Relaxed structures: Hf2RuPdBi2

In Hf2RuPdBi2, one Pd atom in 4 was replaced by Cu or Pt. All runs used one cell of 24 atoms, in which the atoms and the lattice relaxed.

Hf2RuPdBi2 (Fdd2), relaxed in r2SCAN:
{"group": "Fdd2", "cell": {"a": 9.076, "b": 9.092, "c": 12.79}, "sites": [["Bi", "16b", 0.0009, 0.2509, 0.6251], ["Hf", "16b", 0.0049, 0.2453, 0.375], ["Pd", "8a", 0, 0, 0.75], ["Ru", "8a", 0, 0, 0.2499]]}

Hf2RuPdBi2 (Fdd2), relaxed in PBEsol:
{"group": "Fdd2", "cell": {"a": 9.019, "b": 9.039, "c": 12.712}, "sites": [["Bi", "16b", 0.001, 0.251, 0.6251], ["Hf", "16b", 0.0044, 0.2458, 0.375], ["Pd", "8a", 0, 0, 0.75], ["Ru", "8a", 0, 0, 0.2499]]}

Hf2RuPdBi2 (Fdd2), relaxed in r2SCAN+SOC:
{"group": "Fdd2", "cell": {"a": 9.073, "b": 9.087, "c": 12.784}, "sites": [["Bi", "16b", 0.0008, 0.2508, 0.625], ["Hf", "16b", 0.0049, 0.2452, 0.375], ["Pd", "8a", 0, 0, 0.75], ["Ru", "8a", 0, 0, 0.2499]]}

Hf2RuPdBi2 (Fdd2), relaxed in HSE06:
{"group": "Fdd2", "cell": {"a": 9.059, "b": 9.062, "c": 12.755}, "sites": [["Bi", "16b", 0.0007, 0.2507, 0.625], ["Hf", "16b", 0.0054, 0.2447, 0.375], ["Pd", "8a", 0, 0, 0.75], ["Ru", "8a", 0, 0, 0.25]]}

Cu substituting for Pd in Hf2RuPdBi2 (Fdd2), 1 in 4, relaxed in r2SCAN:
24
Lattice="-3.2042 3.2033 -6.3945 3.2042 -3.2033 -6.3945 -6.4455 -6.4438 0" pbc="T T T"
Bi -4.811 -4.865 -11.155
Bi -1.612 -1.599 -11.198
Cu -3.232 -6.434 -9.579
Ru -6.436 -3.231 -9.589
Bi -4.813 -8.026 -8.028
Hf -4.848 -4.758 -7.977
Bi -1.651 -4.843 -8.028
Hf -1.607 -1.68 -7.99
Bi -4.82 -1.621 -8.002
Bi -1.607 1.602 -8.002
Pd -6.438 -6.441 -6.391
Pd -0.026 -6.428 -6.391
Ru -9.641 -3.233 -6.393
Ru -3.232 -3.229 -6.393
Hf -4.769 -8.039 -4.799
Bi -4.857 -4.801 -4.76
Hf -1.695 -4.83 -4.799
Hf -4.745 -1.606 -4.803
Bi -1.611 -1.623 -4.804
Hf -1.682 1.587 -4.803
Pd -0.009 -3.213 -3.197
Ru -3.213 -0.009 -3.208
Hf -4.82 -4.908 -1.583
Hf -1.616 -1.542 -1.595

Cu substituting for Pd in Hf2RuPdBi2 (Fdd2), 1 in 4, relaxed in PBEsol:
24
Lattice="-3.1847 3.1843 -6.3571 3.1847 -3.1843 -6.3571 -6.404 -6.4032 0" pbc="T T T"
Bi -4.784 -4.831 -11.093
Bi -1.599 -1.591 -11.132
Cu -3.211 -6.395 -9.526
Ru -6.395 -3.21 -9.533
Bi -4.785 -7.981 -7.978
Bi -1.637 -4.808 -7.978
Bi -4.79 -1.612 -7.955
Bi -1.596 1.595 -7.955
Hf -4.814 -4.736 -7.935
Hf -1.597 -1.664 -7.942
Pd -6.397 -6.4 -6.354
Pd -0.024 -6.389 -6.354
Ru -9.579 -3.212 -6.356
Ru -3.212 -3.209 -6.356
Hf -4.745 -7.99 -4.77
Hf -1.677 -4.8 -4.77
Hf -4.725 -1.6 -4.772
Bi -1.603 -1.611 -4.775
Hf -1.661 1.583 -4.772
Bi -4.822 -4.774 -4.736
Pd -0.009 -3.193 -3.178
Ru -3.193 -0.009 -3.187
Hf -4.792 -4.869 -1.578
Hf -1.605 -1.538 -1.585

Cu substituting for Pd in Hf2RuPdBi2 (Fdd2), 1 in 4, relaxed in r2SCAN+SOC:
24
Lattice="-3.2028 3.202 -6.3889 3.2028 -3.202 -6.3889 -6.4361 -6.4345 0" pbc="T T T"
Bi -1.612 -1.597 -11.187
Bi -4.8 -4.86 -11.142
Cu -3.226 -6.427 -9.575
Bi -4.802 -8.012 -8.021
Bi -1.65 -4.842 -8.021
Hf -4.842 -4.75 -7.972
Hf -1.605 -1.68 -7.982
Bi -4.815 -1.615 -7.995
Bi -1.606 1.6 -7.995
Pd -6.428 -6.433 -6.386
Pd -0.024 -6.421 -6.386
Ru -9.63 -3.225 -6.387
Ru -3.227 -3.225 -6.387
Hf -4.759 -8.029 -4.796
Bi -4.854 -4.792 -4.753
Hf -1.692 -4.825 -4.796
Hf -4.737 -1.601 -4.8
Bi -1.607 -1.62 -4.798
Hf -1.684 1.586 -4.8
Ru -3.226 -6.427 -3.194
Pd -0.008 -3.21 -3.194
Ru -3.21 -0.008 -3.201
Hf -4.812 -4.902 -1.583
Hf -1.614 -1.538 -1.593

Cu substituting for Pd in Hf2RuPdBi2 (Fdd2), 1 in 4, relaxed in HSE06:
24
Lattice="-3.2026 3.2028 -6.3707 3.2026 -3.2028 -6.3707 -6.4072 -6.4075 0" pbc="T T T"
Bi -4.78 -4.831 -11.114
Bi -1.607 -1.593 -11.15
Ru -6.407 -3.204 -9.553
Bi -4.777 -7.987 -7.992
Bi -1.631 -4.827 -7.992
Hf -4.821 -4.716 -7.951
Hf -1.601 -1.681 -7.96
Bi -4.8 -1.595 -7.969
Bi -1.606 1.594 -7.969
Pd -6.398 -6.409 -6.371
Pd -0.01 -6.405 -6.371
Ru -9.6 -3.199 -6.37
Ru -3.213 -3.21 -6.37
Hf -4.725 -8.004 -4.781
Hf -1.683 -4.81 -4.781
Hf -4.717 -1.589 -4.79
Bi -1.597 -1.611 -4.779
Hf -1.69 1.588 -4.79
Bi -4.831 -4.78 -4.743
Cu -6.407 -3.204 -3.185
Pd 0 -3.203 -3.187
Ru -3.203 0 -3.187
Hf -4.79 -4.895 -1.58
Hf -1.603 -1.523 -1.59

Pt substituting for Pd in Hf2RuPdBi2 (Fdd2), 1 in 4, relaxed in r2SCAN:
24
Lattice="-3.2101 3.2102 -6.3993 3.2101 -3.2102 -6.3993 -6.4318 -6.4319 0" pbc="T T T"
Bi -4.855 -4.806 -11.225
Bi -1.59 -1.615 -11.199
Ru -0.003 -3.213 -9.586
Pd -3.213 -0.003 -9.596
Bi -8.032 -4.808 -7.994
Hf -4.814 -4.776 -8.019
Bi -1.593 -4.791 -7.98
Hf -1.615 -1.662 -8.001
Bi -4.826 -1.63 -7.994
Bi 1.587 -1.635 -7.98
Ru -3.212 -3.219 -6.398
Ru 3.206 -3.207 -6.398
Pd -6.424 -0.006 -6.399
Pd -0.002 0 -6.399
Hf -4.774 -8.044 -4.792
Bi -4.793 -4.842 -4.826
Hf -1.664 -4.814 -4.792
Hf -4.771 -1.625 -4.786
Bi -1.626 -1.601 -4.8
Hf -1.655 1.619 -4.786
Ru -3.219 -6.429 -3.209
Pt -6.429 -3.219 -3.202
Hf -4.833 -4.872 -1.62
Hf -1.601 -1.554 -1.602

Pt substituting for Pd in Hf2RuPdBi2 (Fdd2), 1 in 4, relaxed in PBEsol:
24
Lattice="-3.1898 3.1898 -6.3606 3.1898 -3.1898 -6.3606 -6.396 -6.3961 0" pbc="T T T"
Bi -4.829 -4.779 -11.157
Bi -1.58 -1.605 -11.132
Ru -0.004 -3.194 -9.53
Pd -3.194 -0.004 -9.538
Hf -4.789 -4.753 -7.968
Hf -1.605 -1.647 -7.953
Bi -7.987 -4.782 -7.947
Bi -1.585 -4.762 -7.932
Bi -4.797 -1.623 -7.947
Bi 1.577 -1.626 -7.932
Ru -3.194 -3.2 -6.359
Ru 3.185 -3.188 -6.359
Pd -6.385 -0.009 -6.36
Pd -0.002 0 -6.36
Hf -4.754 -7.998 -4.763
Bi -4.765 -4.815 -4.797
Hf -1.65 -4.786 -4.763
Hf -4.747 -1.615 -4.759
Bi -1.618 -1.593 -4.771
Hf -1.64 1.607 -4.759
Ru -3.202 -6.392 -3.188
Pt -6.392 -3.202 -3.183
Hf -4.805 -4.841 -1.608
Hf -1.593 -1.551 -1.592

Pt substituting for Pd in Hf2RuPdBi2 (Fdd2), 1 in 4, relaxed in r2SCAN+SOC:
24
Lattice="-3.2085 3.2086 -6.3954 3.2085 -3.2086 -6.3954 -6.4271 -6.4273 0" pbc="T T T"
Bi -4.851 -4.802 -11.219
Bi -1.589 -1.614 -11.193
Ru -0.003 -3.211 -9.579
Pd -3.211 -0.003 -9.59
Bi -8.026 -4.804 -7.989
Hf -4.809 -4.773 -8.016
Bi -1.59 -4.788 -7.974
Hf -1.614 -1.662 -7.997
Bi -4.823 -1.628 -7.989
Bi 1.585 -1.634 -7.974
Ru -3.209 -3.217 -6.394
Ru 3.204 -3.205 -6.394
Pd -6.42 -0.005 -6.395
Pd -0.002 0 -6.395
Hf -4.769 -8.039 -4.788
Bi -4.789 -4.839 -4.824
Hf -1.663 -4.81 -4.788
Hf -4.769 -1.625 -4.782
Bi -1.625 -1.6 -4.797
Hf -1.653 1.62 -4.782
Ru -3.216 -6.425 -3.209
Pt -6.425 -3.216 -3.201
Hf -4.831 -4.868 -1.621
Hf -1.599 -1.552 -1.602

Pt substituting for Pd in Hf2RuPdBi2 (Fdd2), 1 in 4, relaxed in HSE06:
24
Lattice="-3.2036 3.2037 -6.3807 3.2036 -3.2037 -6.3807 -6.4096 -6.4097 0" pbc="T T T"
Bi -4.834 -4.793 -11.189
Bi -1.587 -1.608 -11.166
Ru -0.001 -3.204 -9.559
Pd -3.204 -0.001 -9.569
Bi -8.007 -4.792 -7.971
Hf -4.798 -4.751 -7.992
Bi -1.587 -4.781 -7.959
Hf -1.609 -1.665 -7.978
Bi -4.811 -1.619 -7.971
Bi 1.586 -1.628 -7.959
Ru -3.201 -3.209 -6.381
Ru 3.2 -3.2 -6.381
Pd -0.001 0 -6.381
Hf -4.747 -8.017 -4.778
Bi -4.78 -4.822 -4.808
Hf -1.664 -4.802 -4.778
Hf -4.749 -1.614 -4.774
Bi -1.618 -1.597 -4.786
Hf -1.66 1.613 -4.774
Ru -3.205 -6.409 -3.202
Pt -6.409 -3.205 -3.193
Hf -4.817 -4.864 -1.612
Hf -1.595 -1.54 -1.597
Pd -3.204 -3.205 0
